SrMgNi4Sn2 (R-3m)

This crystal was built from SrMgPd4Sn2 (R-3m) by replacing Pd by Ni.

We optimised the atoms and lattice with plane-wave r2SCAN in VASP, keeping the symmetry. For comparison we relaxed it with PBEsol (GPAW) and the machine-learned potential SevenNet-l3i5.

Computing times, on virtual CPUs of a shared Intel Xeon server
Method | k-points | One run
r2SCAN (VASP) | 9×9×9 | not given
PBEsol (GPAW) | 9×9×9 | 8.3 min on 8 CPUs
OFR2 (VASP) | 9×9×9 | not given
SevenNet-l3i5 | n/a | under 1 s on 1 CPU
One run is the wall time to compute the 8-atom cell from scratch, at fixed geometry with those k-points, plus any analysis of its bands, orbitals and charges, which differs between methods.

The properties listed below are for a state with no moment on Ni. The density of states is a broadened average over interpolated bands, and can be 20% or more from the value at the Fermi level itself.

The crystal is trigonal (R-3m). Its primitive cell in fractional coordinates:
a, b, c = 4.289, 4.289, 9.239 Å; α, β, γ = 103.42°, 103.42°, 60°
Mg 0.5 0.5 0.5
Sr 0 0 0
Ni 0.1335 0.1335 0.4004
Ni 0.8665 0.8665 0.5996
Ni 0.4105 0.4105 0.2316
Ni 0.5895 0.5895 0.7684
Sn 0.237 0.237 0.711
Sn 0.763 0.763 0.289

Property | Method and value
Formation energy (eV/atom) | r2SCAN gives −0.221, PBEsol gives −0.255, SevenNet-l3i5 gives −0.283
Volume per atom (Å³) | r2SCAN gives 17.72, PBEsol gives 17.32, SevenNet-l3i5 gives 17.97
Bulk modulus (GPa) | SevenNet-l3i5 gives 76
Density of states at E_F (states/eV per atom) | r2SCAN gives 0.59, PBEsol gives 0.61

It has no band gap in r2SCAN, and the states at the Fermi level are mainly Ni d.

At 0 K, SevenNet-l3i5 finds no imaginary vibration in a supercell of 32 atoms.